Computed properties of Pb5C2Ge2Sn (R3m)

Pb5C2Ge2Sn was modelled from Si5C2Ge2Sn (R3m; itself made from SiC by substitution) by replacing Si by Pb.

Method
VASP relaxed the cell in r2SCAN, with PBE PAW potentials (C, Ge_d, Sn_d, Pb_d), a 520 eV cutoff, Gaussian smearing of 0.1 eV. A copy was also relaxed with PBEsol (VASP) and the machine-learned potential PET-MAD-S 1.6.

Computing times, on virtual CPUs of a shared Intel Xeon server
Method | k-points | One run
r2SCAN (VASP) | 9×9×9 | 3.9 min on 16 CPUs
PBEsol (VASP) | 9×9×9 | 4.2 min on 8 CPUs
rSCAN (VASP) | 9×9×9 | 36 min on 12 CPUs
PET-MAD-S 1.6 | n/a | under 1 s on 1 CPU
One run is the wall time to compute the 10-atom cell from scratch, at fixed geometry with those k-points, plus any analysis of its bands, orbitals and charges, which differs between methods.

The cell's proportions changed by 47% as it relaxed. A machine-learned potential finds that this structure, once disturbed, distorts and gains at least 95 meV per atom. The formation energy's elemental references include diamond-cubic C. The density of states is a broadened average over interpolated bands, and can be 20% or more from the value at the Fermi level itself.

Structure
The crystal is trigonal (R3m). Its primitive cell in extended XYZ format, in Å:
10
Lattice="-3.6147 0 0 1.8074 -3.1305 0 1.8074 1.0435 22.7274" pbc="T T T"
C 0 0 8.957
C 0 0 0.218
Pb 0 0 6.592
Pb -1.807 -1.043 1.107
Pb 1.807 -1.043 14.684
Pb 0 -2.087 9.779
Pb 0 -2.087 20.669
Ge -1.807 -1.043 3.954
Ge 0 -2.087 12.667
Sn 1.807 -1.043 17.965

Properties
Property | r2SCAN | PBEsol | PET-MAD-S 1.6
Formation energy (eV/atom) | 0.845 | 0.833 | 0.870
Volume per atom (Å³) | 25.72 | 24.82 | 25.95
Density of states at E_F (states/eV per atom) | 0.38 | 0.46 | n/a

It has no band gap in r2SCAN.

Stability
At 0 K, PET-MAD-S 1.6 finds it unstable, with imaginary vibration in a supercell of 40 atoms (down to 96i cm⁻¹). In r2SCAN it is unstable against its elements.